Relaxed structures: Ga

A uniaxial stress strained pure Ga along [010]. Positive strain is tensile. The atoms and the rest of the lattice relaxed, so that the only stress is the imposed one.

Ga (Cmce), -2% uniaxial strain along [010], relaxed in PBEsol (GPAW):
{"group": "Cmce", "cell": {"a": 4.583, "b": 7.48, "c": 4.498}, "sites": [["Ga", "8f", 0, 0.157, 0.9118]]}

Ga (Cmce), -1% uniaxial strain along [010], relaxed in PBEsol (GPAW):
{"group": "Cmce", "cell": {"a": 4.565, "b": 7.556, "c": 4.484}, "sites": [["Ga", "8f", 0, 0.1564, 0.9145]]}

Ga (Cmce), +1% uniaxial strain along [010], relaxed in PBEsol (GPAW):
{"group": "Cmce", "cell": {"a": 4.534, "b": 7.709, "c": 4.47}, "sites": [["Ga", "8f", 0, 0.1554, 0.919]]}

Ga (Cmce), +2% uniaxial strain along [010], relaxed in PBEsol (GPAW) (doubtful):
{"group": "Cmce", "cell": {"a": 4.517, "b": 7.785, "c": 4.466}, "sites": [["Ga", "8f", 0, 0.1549, 0.9208]]}

Ga (Cmce), +2% uniaxial strain along [010], other dimensions held, relaxed in PBEsol (GPAW):
{"group": "Cmce", "cell": {"a": 4.548, "b": 7.785, "c": 4.476}, "sites": [["Ga", "8f", 0, 0.1552, 0.9201]]}
